Relaxed structures: InGaO3

A uniaxial stress strained InGaO3 along [001]. Positive strain is tensile. Indices refer to the conventional cell of the ordered crystal (Cm). The atoms and the rest of the lattice relaxed, so that the only stress is the imposed one.

InGaO3 (Cm), -1.6% uniaxial strain along [001], relaxed in PBEsol:
{"group": "Cm", "cell": {"a": 12.363, "b": 3.183, "c": 6.32, "beta": 105.66}, "sites": [["Ga", "2a", 0.0992, 0, 0.8057], ["Ga", "2a", 0.3482, 0, 0.6846], ["In", "2a", 0.1524, 0.5, 0.3306], ["In", "2a", 0.3762, 0.5, 0.1797], ["O", "2a", 0.0153, 0.5, 0.7621], ["O", "2a", 0.1721, 0, 0.5779], ["O", "2a", 0.1873, 0, 0.1029], ["O", "2a", 0.3322, 0.5, 0.4681], ["O", "2a", 0.3337, 0.5, 0.8514], ["O", "2a", 0.4832, 0, 0.2369]]}

InGaO3 (Cm), -0.8% uniaxial strain along [001], relaxed in PBEsol:
{"group": "Cm", "cell": {"a": 12.275, "b": 3.18, "c": 6.372, "beta": 105.9}, "sites": [["Ga", "2a", 0.1513, 0.5, 0.3153], ["Ga", "2a", 0.399, 0.5, 0.1924], ["In", "2a", 0.1273, 0, 0.8229], ["In", "2a", 0.3483, 0, 0.667], ["O", "2a", 0.0185, 0.5, 0.7674], ["O", "2a", 0.1668, 0, 0.1499], ["O", "2a", 0.1671, 0, 0.5311], ["O", "2a", 0.31, 0.5, 0.8957], ["O", "2a", 0.3286, 0.5, 0.4226], ["O", "2a", 0.4833, 0, 0.2357]]}

InGaO3 (Cm), +0.8% uniaxial strain along [001], relaxed in PBEsol:
{"group": "Cm", "cell": {"a": 12.13, "b": 3.174, "c": 6.474, "beta": 106.26}, "sites": [["Ga", "2a", 0.1506, 0.5, 0.3152], ["Ga", "2a", 0.3962, 0.5, 0.1894], ["In", "2a", 0.1327, 0, 0.8274], ["In", "2a", 0.3493, 0, 0.6621], ["O", "2a", 0.0209, 0.5, 0.7736], ["O", "2a", 0.1661, 0, 0.5305], ["O", "2a", 0.1673, 0, 0.1517], ["O", "2a", 0.3061, 0.5, 0.8946], ["O", "2a", 0.3297, 0.5, 0.4229], ["O", "2a", 0.4811, 0, 0.2326]]}

InGaO3 (Cm), +1.6% uniaxial strain along [001], relaxed in PBEsol:
{"group": "Cm", "cell": {"a": 12.067, "b": 3.172, "c": 6.526, "beta": 106.41}, "sites": [["Ga", "2a", 0.1504, 0.5, 0.3149], ["Ga", "2a", 0.395, 0.5, 0.188], ["In", "2a", 0.1349, 0, 0.8294], ["In", "2a", 0.3497, 0, 0.6594], ["O", "2a", 0.0218, 0.5, 0.7767], ["O", "2a", 0.1658, 0, 0.5304], ["O", "2a", 0.1675, 0, 0.1525], ["O", "2a", 0.3045, 0.5, 0.8945], ["O", "2a", 0.3303, 0.5, 0.4228], ["O", "2a", 0.4802, 0, 0.2314]]}

InGaO3 (Cm), +1.6% uniaxial strain along [001], other dimensions held, relaxed in PBEsol:
{"group": "Cm", "cell": {"a": 12.215, "b": 3.177, "c": 6.526, "beta": 106.34}, "sites": [["Ga", "2a", 0.1506, 0.5, 0.3153], ["Ga", "2a", 0.3965, 0.5, 0.19], ["In", "2a", 0.133, 0, 0.8276], ["In", "2a", 0.3497, 0, 0.6614], ["O", "2a", 0.021, 0.5, 0.771], ["O", "2a", 0.1649, 0, 0.1509], ["O", "2a", 0.1675, 0, 0.5321], ["O", "2a", 0.3067, 0.5, 0.896], ["O", "2a", 0.3292, 0.5, 0.4215], ["O", "2a", 0.4812, 0, 0.2342]]}
